Trigonal Zr2GaC from first principles

This crystal was built from Ti2GaC (R3m) by replacing Ti by Zr.

r2SCAN: meta-GGA DFT (our DFT code), gave the structure
PBEsol: plane-wave DFT (our DFT code), relaxed for itself

Computing times, on virtual CPUs of a shared AMD EPYC server
Method | k-points | One run
r2SCAN (our DFT code) | 15×15×15 | 1.9 min on 1 CPU
PBEsol (our DFT code) | 15×15×15 | 87 s on 1 CPU
rMS-RPBEl (VASP) | 15×15×15 | not given
r2SCAN+SOC (our DFT code) | 15×15×15 | 1.8 min on 2 CPUs
HSE06 (our DFT code) | 12×12×12 | 51 s on 8 CPUs
One run is the wall time to compute the 4-atom cell from scratch, at fixed geometry with those k-points, plus any analysis of its bands, orbitals and charges, which differs between methods.

The formation energy's elemental references include diamond-cubic C. The plasma energy is the unscreened one, from the bands' slopes on the Fermi surface, which was sampled on a fine grid of its own, and not on the k-mesh. It is not the plasmon's energy, which is shifted by transitions between bands. Among metals that have been measured, Drude fits to optical data mostly come within 10% of such values for simple and noble metals. They are up to about 40% lower for transition metals and their compounds, and lower still for strongly correlated ones. The mean over directions is a root mean square, and can be far from the value in any one direction: here the values in the basal plane and along c differ by a factor of up to 2.6. The resistivity is only the part that phonons cause in a perfect, ordered crystal, by the Boltzmann equation with harmonic phonons and no thermal expansion. In tests, half of 74 compounds measured 1.1 to 2 times r2SCAN's value, or 1.2 to 2.1 times PBEsol's, in part from their defects. A quarter measured more, carbides often several times as much, and a few about a third less than was computed. The mean over directions is the inverse of the mean conductivity, and is near a polycrystal's value. A review of the runs doubts the resistivity from phonons at 300 K (mean over directions) from PBEsol (our DFT code) and r2SCAN (our DFT code), as the cell's symmetry or starting geometry may have kept it from a lower structure.

Formation energy (eV/atom): r2SCAN gives −0.834, PBEsol gives −0.778
Volume per atom (Å³): r2SCAN gives 17.04, PBEsol gives 16.61
Resistivity from phonons at 300 K (mean over directions), in μΩ cm: PBEsol gives 28.4
Drude plasma energy (mean over directions), in eV: r2SCAN gives 3.94, PBEsol gives 3.91

It has no band gap in r2SCAN, and the states at the Fermi level are mainly Zr d. It has none in HSE06 either.

At 0 K, r2SCAN finds an imaginary vibration in a supercell of 864 atoms, which may only come from too few k-points, though PBEsol finds no imaginary vibration in a supercell of 500 atoms.

The crystal is trigonal (R3m). Its primitive cell in JSON:
{"lattice_angstrom": [[-1.6583, 2.8723, 0.0], [1.6583, 2.8723, 0.0], [1.6583, -0.9574, -7.1541]], "species": ["C", "Zr", "Zr", "Ga"], "fractional": [[0.2236, 0.3882, 0.8354], [0.0054, 0.9973, 0.0081], [0.436, 0.782, 0.6539], [0.8874, 0.5563, 0.3311]]}